Relaxed structures: GaAl2NP2

In GaAl2NP2, every Ga atom was replaced by B or In. Each began in the structure of GaAl2NP2, and the atoms and the lattice relaxed within its symmetry.

InAl2NP2 (P3m1), relaxed in PBE (VASP):
{"group": "P3m1", "cell": {"a": 3.729, "c": 9.452}, "sites": [["Al", "1b", "1/3", "2/3", 0.3153], ["Al", "1c", "2/3", "1/3", 0.6587], ["In", "1a", 0, 0, 0.0339], ["N", "1a", 0, 0, 0.2674], ["P", "1b", "1/3", "2/3", 0.5666], ["P", "1c", "2/3", "1/3", 0.9081]]}

InAl2NP2 (P3m1), held on the lattice of GaAl2NP2, relaxed in PBE (VASP):
{"group": "P3m1", "cell": {"a": 3.635, "c": 9.073}, "sites": [["Al", "1b", "1/3", "2/3", 0.3132], ["Al", "1c", "2/3", "1/3", 0.657], ["In", "1a", 0, 0, 0.0352], ["N", "1a", 0, 0, 0.2721], ["P", "1b", "1/3", "2/3", 0.5655], ["P", "1c", "2/3", "1/3", 0.9071]]}
